Relaxed structures: WNb2

In strained WNb2, one W atom in 9 was replaced by V, Mn or Ta. All runs used one cell of 27 atoms, in which the atoms and the lattice normal to the strained plane relaxed.

WNb2 (P-3m1), under +1% of biaxial strain in the (0001) plane ({111} on the underlying cubic axes), relaxed in PBE:
{"group": "P-3m1", "cell": {"a": 4.647, "c": 2.784}, "sites": [["Nb", "2d", "1/3", "2/3", 0.8325], ["W", "1b", 0, 0, 0.5]]}

V substituting for W in WNb2 (P-3m1), under +1% of biaxial strain in the (0001) plane ({111} on the underlying cubic axes), 1 in 9, relaxed in PBE:
{"group": "R-3m", "cell": {"a": 13.941, "c": 8.329}, "sites": [["Nb", "18h", 0.1107, 0.2213, 0.7787], ["Nb", "18h", 0.111, 0.222, 0.1102], ["Nb", "18h", 0.111, 0.2221, 0.4439], ["V", "3a", 0, 0, 0], ["W", "6c", 0, 0, 0.3329], ["W", "18f", 0, 0.3333, 0]]}

Mn substituting for W in WNb2 (P-3m1), under +1% of biaxial strain in the (0001) plane ({111} on the underlying cubic axes), 1 in 9, relaxed in PBE:
{"group": "R-3m", "cell": {"a": 13.941, "c": 8.304}, "sites": [["Mn", "3a", 0, 0, 0], ["Nb", "18h", 0.1094, 0.2188, 0.1097], ["Nb", "18h", 0.1109, 0.2217, 0.4443], ["Nb", "18h", 0.1111, 0.2221, 0.7774], ["W", "6c", 0, 0, 0.3302], ["W", "18f", 0, 0.3334, 0]]}

Ta substituting for W in WNb2 (P-3m1), under +1% of biaxial strain in the (0001) plane ({111} on the underlying cubic axes), 1 in 9, relaxed in PBE:
{"group": "R-3m", "cell": {"a": 13.941, "c": 8.383}, "sites": [["Nb", "18h", 0.1085, 0.5542, 0.778], ["Nb", "18h", 0.1109, 0.5554, 0.1106], ["Nb", "18h", 0.1109, 0.2218, 0.7784], ["Ta", "3a", 0, 0, 0], ["W", "6c", 0, 0, 0.3368], ["W", "18f", 0, 0.3333, 0]]}
